Relaxed structures: C10H6Se2

In C10H6Se2, every Se atom was replaced by S or Te. Each began in the structure of C10H6Se2, and the atoms and the lattice relaxed within its symmetry.

C10H6Se2 (P-1), relaxed in r2SCAN+D3(BJ)-ATM (our DFT code):
{"group": "P-1", "cell": {"a": 5.679, "b": 7.763, "c": 9.97, "alpha": 100.39, "beta": 100.7, "gamma": 90.76}, "sites": [["C", "2i", 0.0993, 0.0078, 0.1379], ["C", "2i", 0.0995, 0.8553, 0.6569], ["C", "2i", 0.128, 0.921, 0.8992], ["C", "2i", 0.2271, 0.9296, 0.0398], ["C", "2i", 0.2323, 0.8465, 0.7826], ["C", "2i", 0.2558, 0.4782, 0.22], ["C", "2i", 0.2745, 0.4042, 0.9643], ["C", "2i", 0.3665, 0.482, 0.1024], ["C", "2i", 0.3816, 0.5647, 0.3427], ["C", "2i", 0.4076, 0.4235, 0.8646], ["H", "2i", 0.0838, 0.411, 0.2111], ["H", "2i", 0.1034, 0.3311, 0.938], ["H", "2i", 0.1444, 0.8096, 0.5564], ["H", "2i", 0.3313, 0.5774, 0.4431], ["H", "2i", 0.3996, 0.8754, 0.0694], ["H", "2i", 0.4049, 0.7875, 0.7947], ["Se", "2i", 0.191, 0.0352, 0.3329], ["Se", "2i", 0.326, 0.332, 0.6725]]}

C10H6S2 (P-1), relaxed in HSE06+D3 (VASP):
{"group": "P-1", "cell": {"a": 5.777, "b": 7.746, "c": 9.703, "alpha": 101.57, "beta": 99.16, "gamma": 91.02}, "sites": [["C", "2i", 0.0762, 0.852, 0.6485], ["C", "2i", 0.0971, 0.0128, 0.1408], ["C", "2i", 0.1251, 0.9168, 0.8953], ["C", "2i", 0.2194, 0.8396, 0.7704], ["C", "2i", 0.2225, 0.9301, 0.0382], ["C", "2i", 0.2732, 0.4988, 0.2366], ["C", "2i", 0.2776, 0.4049, 0.97], ["C", "2i", 0.3714, 0.4897, 0.1089], ["C", "2i", 0.4065, 0.4164, 0.8633], ["C", "2i", 0.4136, 0.5945, 0.3528], ["H", "2i", 0.1056, 0.8069, 0.5403], ["H", "2i", 0.1058, 0.4365, 0.2401], ["H", "2i", 0.1094, 0.3323, 0.9475], ["H", "2i", 0.3822, 0.6213, 0.4616], ["H", "2i", 0.3868, 0.7789, 0.7733], ["H", "2i", 0.391, 0.8766, 0.0669], ["S", "2i", 0.178, 0.0444, 0.3237], ["S", "2i", 0.3306, 0.3226, 0.6842]]}

C10H6S2 (P-1), relaxed in rVV10 (our DFT code):
{"group": "P-1", "cell": {"a": 5.691, "b": 7.538, "c": 9.635, "alpha": 101.31, "beta": 99.36, "gamma": 90.95}, "sites": [["C", "2i", 0.0787, 0.8502, 0.643], ["C", "2i", 0.101, 0.0133, 0.1426], ["C", "2i", 0.1286, 0.9161, 0.8935], ["C", "2i", 0.2256, 0.8385, 0.7674], ["C", "2i", 0.2297, 0.9301, 0.0387], ["C", "2i", 0.2668, 0.4996, 0.2391], ["C", "2i", 0.2711, 0.4035, 0.9692], ["C", "2i", 0.3678, 0.49, 0.1104], ["C", "2i", 0.4035, 0.4149, 0.8615], ["C", "2i", 0.4102, 0.597, 0.3579], ["H", "2i", 0.0947, 0.4365, 0.2419], ["H", "2i", 0.0981, 0.3302, 0.9461], ["H", "2i", 0.1089, 0.8054, 0.5335], ["H", "2i", 0.3785, 0.6239, 0.4679], ["H", "2i", 0.3984, 0.7781, 0.7708], ["H", "2i", 0.4036, 0.8768, 0.0677], ["S", "2i", 0.1862, 0.0451, 0.3298], ["S", "2i", 0.3242, 0.3178, 0.6783]]}

C10H6S2 (P-1), relaxed in r2SCAN+D3(BJ)-ATM (our DFT code):
{"group": "P-1", "cell": {"a": 5.728, "b": 7.578, "c": 9.663, "alpha": 100.92, "beta": 99.93, "gamma": 91.14}, "sites": [["C", "2i", 0.0774, 0.851, 0.6478], ["C", "2i", 0.1, 0.0143, 0.142], ["C", "2i", 0.1275, 0.9172, 0.896], ["C", "2i", 0.2234, 0.8404, 0.772], ["C", "2i", 0.2278, 0.9321, 0.0405], ["C", "2i", 0.2697, 0.4988, 0.2356], ["C", "2i", 0.2729, 0.4045, 0.9685], ["C", "2i", 0.3692, 0.4896, 0.1085], ["C", "2i", 0.4039, 0.4163, 0.8624], ["C", "2i", 0.4125, 0.5951, 0.3536], ["H", "2i", 0.0994, 0.4361, 0.2377], ["H", "2i", 0.1016, 0.3318, 0.9449], ["H", "2i", 0.1071, 0.8063, 0.5398], ["H", "2i", 0.3812, 0.622, 0.4623], ["H", "2i", 0.3942, 0.7812, 0.7767], ["H", "2i", 0.3999, 0.8804, 0.0709], ["S", "2i", 0.1837, 0.0469, 0.3273], ["S", "2i", 0.3255, 0.321, 0.6814]]}

C10H6Te2 (P-1), relaxed in HSE06+D3 (VASP):
{"group": "P-1", "cell": {"a": 5.791, "b": 8.154, "c": 10.41, "alpha": 98.67, "beta": 102.44, "gamma": 90.52}, "sites": [["C", "2i", 0.0981, 0.0048, 0.134], ["C", "2i", 0.1156, 0.8469, 0.6744], ["C", "2i", 0.1218, 0.9223, 0.9061], ["C", "2i", 0.2186, 0.9283, 0.0419], ["C", "2i", 0.2301, 0.8452, 0.8012], ["C", "2i", 0.2596, 0.47, 0.2069], ["C", "2i", 0.2835, 0.4064, 0.9667], ["C", "2i", 0.367, 0.5474, 0.329], ["C", "2i", 0.3735, 0.4812, 0.0982], ["C", "2i", 0.4084, 0.4257, 0.8704], ["H", "2i", 0.0921, 0.4008, 0.1898], ["H", "2i", 0.1176, 0.334, 0.9425], ["H", "2i", 0.1786, 0.7939, 0.5874], ["H", "2i", 0.299, 0.5485, 0.418], ["H", "2i", 0.3864, 0.8725, 0.0728], ["H", "2i", 0.3988, 0.7876, 0.8249], ["Te", "2i", 0.1991, 0.0321, 0.3405], ["Te", "2i", 0.3166, 0.3318, 0.6683]]}

C10H6Te2 (P-1), relaxed in rVV10 (our DFT code):
{"group": "P-1", "cell": {"a": 5.697, "b": 7.95, "c": 10.406, "alpha": 98.2, "beta": 103.2, "gamma": 90.38}, "sites": [["C", "2i", 0.1029, 0.0016, 0.1351], ["C", "2i", 0.1158, 0.8491, 0.6708], ["C", "2i", 0.1245, 0.9233, 0.9048], ["C", "2i", 0.226, 0.9264, 0.0422], ["C", "2i", 0.2347, 0.8469, 0.7994], ["C", "2i", 0.2549, 0.4654, 0.2068], ["C", "2i", 0.2758, 0.4057, 0.9648], ["C", "2i", 0.3658, 0.541, 0.3315], ["C", "2i", 0.3711, 0.479, 0.0985], ["C", "2i", 0.4029, 0.4273, 0.8686], ["H", "2i", 0.0815, 0.396, 0.1875], ["H", "2i", 0.1042, 0.333, 0.9393], ["H", "2i", 0.1801, 0.7966, 0.5834], ["H", "2i", 0.2959, 0.5407, 0.4204], ["H", "2i", 0.3994, 0.8692, 0.0732], ["H", "2i", 0.4093, 0.789, 0.824], ["Te", "2i", 0.2129, 0.0261, 0.3461], ["Te", "2i", 0.3025, 0.3356, 0.6615]]}

C10H6Te2 (P-1), relaxed in r2SCAN+D3(BJ) (our DFT code):
{"group": "P-1", "cell": {"a": 5.717, "b": 7.933, "c": 10.346, "alpha": 97.4, "beta": 102.88, "gamma": 90.73}, "sites": [["C", "2i", 0.1038, 0.0053, 0.135], ["C", "2i", 0.1127, 0.8473, 0.6728], ["C", "2i", 0.1234, 0.9229, 0.9057], ["C", "2i", 0.2255, 0.9296, 0.0428], ["C", "2i", 0.2323, 0.8468, 0.801], ["C", "2i", 0.2591, 0.471, 0.2093], ["C", "2i", 0.277, 0.4074, 0.9677], ["C", "2i", 0.3718, 0.5477, 0.3319], ["C", "2i", 0.3727, 0.4818, 0.0997], ["C", "2i", 0.4023, 0.4262, 0.8702], ["H", "2i", 0.0872, 0.4026, 0.1929], ["H", "2i", 0.1066, 0.3359, 0.9446], ["H", "2i", 0.1762, 0.7953, 0.5858], ["H", "2i", 0.3045, 0.5492, 0.4217], ["H", "2i", 0.3983, 0.8749, 0.0742], ["H", "2i", 0.4059, 0.7907, 0.8254], ["Te", "2i", 0.2119, 0.0333, 0.3437], ["Te", "2i", 0.3024, 0.3329, 0.6667]]}

C10H6Te2 (P-1), relaxed in r2SCAN+D3(BJ)-ATM (our DFT code):
{"group": "P-1", "cell": {"a": 5.741, "b": 7.989, "c": 10.367, "alpha": 97.27, "beta": 102.99, "gamma": 90.82}, "sites": [["C", "2i", 0.1024, 0.0052, 0.1349], ["C", "2i", 0.1136, 0.8473, 0.6744], ["C", "2i", 0.1231, 0.923, 0.9065], ["C", "2i", 0.2239, 0.9296, 0.0435], ["C", "2i", 0.2319, 0.8468, 0.8026], ["C", "2i", 0.259, 0.4705, 0.2081], ["C", "2i", 0.2782, 0.4072, 0.9674], ["C", "2i", 0.3704, 0.5473, 0.3306], ["C", "2i", 0.3727, 0.4817, 0.0991], ["C", "2i", 0.4036, 0.4261, 0.8705], ["H", "2i", 0.0881, 0.402, 0.1915], ["H", "2i", 0.1087, 0.3358, 0.944], ["H", "2i", 0.177, 0.7951, 0.5879], ["H", "2i", 0.3029, 0.5486, 0.4199], ["H", "2i", 0.3955, 0.8749, 0.0755], ["H", "2i", 0.4042, 0.7905, 0.8276], ["Te", "2i", 0.2088, 0.0332, 0.3433], ["Te", "2i", 0.3057, 0.3327, 0.6675]]}

C10H6S2 (P-1), held on the lattice of C10H6Se2, relaxed in HSE06+D3 (VASP):
{"group": "P-1", "cell": {"a": 5.738, "b": 7.935, "c": 10.009, "alpha": 101.18, "beta": 99.84, "gamma": 90.64}, "sites": [["C", "2i", 0.0773, 0.8571, 0.6601], ["C", "2i", 0.0969, 0.01, 0.1371], ["C", "2i", 0.1255, 0.918, 0.8994], ["C", "2i", 0.2203, 0.8422, 0.7792], ["C", "2i", 0.2227, 0.9286, 0.0385], ["C", "2i", 0.2762, 0.4919, 0.2288], ["C", "2i", 0.2791, 0.4039, 0.9703], ["C", "2i", 0.3731, 0.4863, 0.1053], ["C", "2i", 0.4062, 0.4187, 0.8671], ["C", "2i", 0.416, 0.586, 0.3418], ["H", "2i", 0.1074, 0.8127, 0.5557], ["H", "2i", 0.1097, 0.4284, 0.2315], ["H", "2i", 0.1119, 0.3306, 0.9483], ["H", "2i", 0.3839, 0.6111, 0.4469], ["H", "2i", 0.3878, 0.7805, 0.7832], ["H", "2i", 0.3914, 0.8739, 0.0675], ["S", "2i", 0.1775, 0.0385, 0.3149], ["S", "2i", 0.3299, 0.3283, 0.6932]]}

C10H6S2 (P-1), held on the lattice of C10H6Se2, relaxed in rVV10 (our DFT code):
{"group": "P-1", "cell": {"a": 5.643, "b": 7.729, "c": 9.944, "alpha": 100.77, "beta": 100.29, "gamma": 90.59}, "sites": [["C", "2i", 0.0762, 0.8539, 0.6548], ["C", "2i", 0.1025, 0.0108, 0.139], ["C", "2i", 0.128, 0.9167, 0.8977], ["C", "2i", 0.2243, 0.84, 0.7764], ["C", "2i", 0.2305, 0.9283, 0.0391], ["C", "2i", 0.2719, 0.4028, 0.9709], ["C", "2i", 0.2736, 0.4951, 0.2326], ["C", "2i", 0.3713, 0.4878, 0.1075], ["C", "2i", 0.4007, 0.4163, 0.8659], ["C", "2i", 0.4182, 0.5917, 0.3474], ["H", "2i", 0.0994, 0.3289, 0.9493], ["H", "2i", 0.1023, 0.4313, 0.2357], ["H", "2i", 0.1061, 0.8094, 0.5491], ["H", "2i", 0.3875, 0.6185, 0.4539], ["H", "2i", 0.3974, 0.7784, 0.781], ["H", "2i", 0.4052, 0.8737, 0.0684], ["S", "2i", 0.1894, 0.0401, 0.3211], ["S", "2i", 0.318, 0.3212, 0.6883]]}

C10H6S2 (P-1), held on the lattice of C10H6Se2, relaxed in r2SCAN+D3(BJ) (our DFT code):
{"group": "P-1", "cell": {"a": 5.655, "b": 7.705, "c": 9.937, "alpha": 100.67, "beta": 100.32, "gamma": 90.71}, "sites": [["C", "2i", 0.0765, 0.8542, 0.6575], ["C", "2i", 0.1016, 0.0119, 0.1384], ["C", "2i", 0.1279, 0.9174, 0.899], ["C", "2i", 0.224, 0.8413, 0.7786], ["C", "2i", 0.2296, 0.93, 0.0397], ["C", "2i", 0.2724, 0.404, 0.9703], ["C", "2i", 0.2736, 0.4945, 0.2304], ["C", "2i", 0.3713, 0.4876, 0.1063], ["C", "2i", 0.4013, 0.4177, 0.8663], ["C", "2i", 0.418, 0.5898, 0.3448], ["H", "2i", 0.1007, 0.331, 0.9482], ["H", "2i", 0.1031, 0.4312, 0.233], ["H", "2i", 0.1064, 0.8098, 0.5526], ["H", "2i", 0.387, 0.6161, 0.4505], ["H", "2i", 0.396, 0.7806, 0.7834], ["H", "2i", 0.4033, 0.8767, 0.0694], ["S", "2i", 0.1866, 0.042, 0.3189], ["S", "2i", 0.3202, 0.3246, 0.6902]]}

C10H6S2 (P-1), held on the lattice of C10H6Se2, relaxed in r2SCAN+D3(BJ)-ATM (our DFT code):
{"group": "P-1", "cell": {"a": 5.677, "b": 7.76, "c": 9.97, "alpha": 100.67, "beta": 100.46, "gamma": 90.72}, "sites": [["C", "2i", 0.0772, 0.8557, 0.6589], ["C", "2i", 0.1006, 0.0114, 0.1381], ["C", "2i", 0.1277, 0.918, 0.8996], ["C", "2i", 0.2237, 0.8425, 0.7799], ["C", "2i", 0.2285, 0.9301, 0.04], ["C", "2i", 0.2729, 0.4929, 0.2286], ["C", "2i", 0.2736, 0.4039, 0.9694], ["C", "2i", 0.371, 0.4868, 0.1053], ["C", "2i", 0.4028, 0.4183, 0.8664], ["C", "2i", 0.4158, 0.5876, 0.3431], ["H", "2i", 0.1028, 0.3308, 0.9467], ["H", "2i", 0.1031, 0.4293, 0.2304], ["H", "2i", 0.1073, 0.8116, 0.5544], ["H", "2i", 0.384, 0.6132, 0.4483], ["H", "2i", 0.395, 0.782, 0.7851], ["H", "2i", 0.4012, 0.8769, 0.07], ["S", "2i", 0.1848, 0.041, 0.3181], ["S", "2i", 0.3233, 0.3262, 0.6906]]}
